Nb2Mo5W5 (P2/m)

Nb2Mo5W5 was modelled from TaW5 (C2/m) by replacing Ta by Nb, then making a 1 + 1 superlattice of W and Mo (010) planes.

We optimised the atoms and lattice with plane-wave r2SCAN in our DFT code, keeping the symmetry. For comparison we relaxed it with the hybrid HSE06 (our DFT code), PBEsol (our DFT code) and the machine-learned potential PET-OMat-S.

Computing times, on virtual CPUs of a shared AMD EPYC server
Method | k-points | One run
r2SCAN (our DFT code) | 10×5×3 | 76 s on 1 CPU
r2SCAN (GPAW) | 10×5×3 | not given
PBEsol (our DFT code) | 10×5×3 | 48 s on 1 CPU
r2SCAN+SOC (our DFT code) | 10×5×3 | 92 s on 2 CPUs
HSE06 (our DFT code) | 10×5×3 | 58 s on 6 CPUs
PET-OMat-S | n/a | under 1 s on 1 CPU
PBEsol+DMFT (w2dynamics) | 12×6×4 | not given
One run is the wall time to compute the 12-atom cell from scratch, at fixed geometry with those k-points, plus any analysis of its bands, orbitals and charges, which differs between methods. DMFT's k-points and times are for primitive cells, which can have fewer atoms, and one run covers its bands and all the iterations of its loop.

HSE06 tends to make a metal's bands too wide and its moments too large, so a GGA is often nearer to measurement. The density of states is a broadened average over interpolated bands, and can be 20% or more from the value at the Fermi level itself.

Formation energy (eV/atom): r2SCAN gives −0.054, HSE06 gives −0.065, PBEsol gives −0.058, PET-OMat-S gives −0.052
Volume per atom (Å³): r2SCAN gives 16.09, HSE06 gives 15.92, PBEsol gives 15.78, PET-OMat-S gives 16.32
Bulk modulus (GPa): PBEsol gives 282, PET-OMat-S gives 256
Density of states within 0.4 eV of E_F (states/eV per atom): r2SCAN gives 0.46, HSE06 gives 0.38, PBEsol gives 0.49
Shear modulus (GPa): PBEsol gives 131, PET-OMat-S gives 113
Debye temperature from elasticity (K): PBEsol gives 407, PET-OMat-S gives 380

It has no band gap in r2SCAN, and the states at the Fermi level are mainly Mo d and W d. It has none in HSE06 either. Dynamical mean-field theory (PBEsol+DMFT in w2dynamics; U = 3.2 eV and J = 0.53 eV on Mo d; U = 3 eV and J = 0.48 eV on Nb d) describes the paramagnet at 600 K. Such results depend on U and J. The paramagnet is a Fermi liquid. It has a mass enhancement of 1.1 and no large unscreened d moment.

At 0 K, PBEsol finds no imaginary vibration at the zone centre.

The crystal is monoclinic, P2/m (No. 10), with a = 6.356 Å, b = 3.180 Å, c = 10.059 Å, β = 108.3°. Its sites are Nb 1a (0, 0, 0), 1h (1/2, 1/2, 1/2); Mo 1d (1/2, 0, 0), 2m (0.164, 0, 0.3329), 2m (0.667, 0, 0.3310); W 1f (0, 1/2, 1/2), 2n (0.337, 1/2, 0.1675), 2n (0.168, 1/2, 0.8304).